Relaxed structures: In2Ga2AlAs5

Films of In2Ga2AlAs5 with (11-20) faces were cut to different thicknesses. Each has the bulk's composition, and bare surfaces. Indices refer to the conventional cell of the ordered crystal (R3m). The in-plane lattice was held at the bulk's, and all atoms relaxed.

In2Ga2AlAs5 (R3m), relaxed in PBE (VASP):
{"group": "R3m", "cell": {"a": 4.186, "c": 51.418}, "sites": [["Al", "3a", 0, 0, 0.5985], ["As", "3a", 0, 0, 0.0514], ["As", "3a", 0, 0, 0.2503], ["As", "3a", 0, 0, 0.4482], ["As", "3a", 0, 0, 0.6466], ["As", "3a", 0, 0, 0.853], ["Ga", "3a", 0, 0, 0.2017], ["Ga", "3a", 0, 0, 0.3999], ["In", "3a", 0, 0, 0.801], ["In", "3a", 0, 0, 0.9994]]}

The (11-20) surface of In2Ga2AlAs5 (R3m), 4.2 Å film, relaxed in PBE (VASP):
20
Lattice="17.3098 0.0006 0 -1.0123 7.1794 0 0 0 15.0932" pbc="T T F"
As 11.465 0.223 6.117
As 0.305 6.019 6.122
As 14.329 3.028 6.318
As 7.161 4.419 6.328
As 4.189 1.657 6.363
Ga 13.591 0.832 7.215
In 16.703 3.799 7.249
Al 2.405 6.659 7.233
Ga 6.38 2.281 7.302
In 9.538 5.188 7.256
In 17.21 0.209 7.844
In 10.045 1.599 7.837
Ga 5.874 5.87 7.791
Al 2.912 3.069 7.861
Ga 13.085 4.421 7.878
As 3.682 5.247 8.73
As 7.667 0.83 8.765
As 13.823 6.618 8.776
As 0.811 2.43 8.971
As 10.959 3.813 8.977

The (11-20) surface of In2Ga2AlAs5 (R3m), 6.3 Å film, relaxed in PBE (VASP):
30
Lattice="17.3098 0.0006 0 -1.0123 7.1794 0 0 0 17.1864" pbc="T T F"
As 11.308 0.429 6.143
As 0.155 6.227 6.14
As 14.145 3.205 6.327
As 6.925 4.616 6.335
As 4.067 1.777 6.369
In 16.704 3.78 6.774
In 9.492 5.171 6.785
Ga 13.601 0.858 6.927
Ga 6.394 2.285 6.98
Al 2.424 6.645 6.969
As 7.695 0.864 8.593
In 10.394 1.222 8.593
As 0.804 2.434 8.593
Al 3.288 2.682 8.593
As 10.922 3.833 8.593
Ga 13.432 4.092 8.593
As 3.658 5.213 8.593
Ga 6.186 5.525 8.593
As 13.841 6.632 8.593
In -0.766 7.01 8.593
Ga 6.394 2.285 10.206
Al 2.424 6.645 10.217
Ga 13.601 0.858 10.259
In 16.704 3.78 10.413
In 9.492 5.171 10.402
As 4.067 1.777 10.817
As 14.145 3.205 10.86
As 6.925 4.616 10.852
As 11.308 0.429 11.044
As 0.155 6.227 11.046

The (11-20) surface of In2Ga2AlAs5 (R3m), 8.4 Å film, relaxed in PBE (VASP):
40
Lattice="17.3098 0.0006 0 -1.0123 7.1794 0 0 0 19.2797" pbc="T T F"
As 11.311 0.415 6.048
As 0.2 6.198 6.055
As 14.141 3.211 6.341
As 4.046 1.786 6.396
As 6.934 4.612 6.358
In 16.673 3.835 6.891
In 9.471 5.229 6.904
Ga 13.538 0.894 7.005
Ga 6.336 2.326 7.109
Al 2.388 6.678 7.076
In 10.282 1.315 8.365
In -0.873 7.099 8.351
Al 3.203 2.766 8.523
Ga 13.36 4.186 8.512
Ga 6.135 5.606 8.514
As 13.785 6.695 8.634
As 7.629 0.92 8.662
As 0.739 2.478 8.674
As 10.881 3.876 8.669
As 3.636 5.264 8.667
As 11.387 0.287 10.611
As 4.142 1.674 10.613
As 14.291 3.106 10.646
As 7.123 4.509 10.618
As 0.233 6.068 10.606
Ga 13.866 0.597 10.768
Ga 6.641 2.017 10.766
Al 2.697 6.355 10.757
In -0.367 3.51 10.929
In 9.775 4.905 10.914
Al 2.894 3.088 12.204
Ga 5.83 5.916 12.171
Ga 13.032 4.483 12.275
In 17.179 0.245 12.389
In 9.977 1.639 12.375
As 7.44 1.022 12.922
As 3.54 5.375 12.883
As 13.635 6.801 12.938
As 0.706 2.608 13.224
As 10.805 4.004 13.232
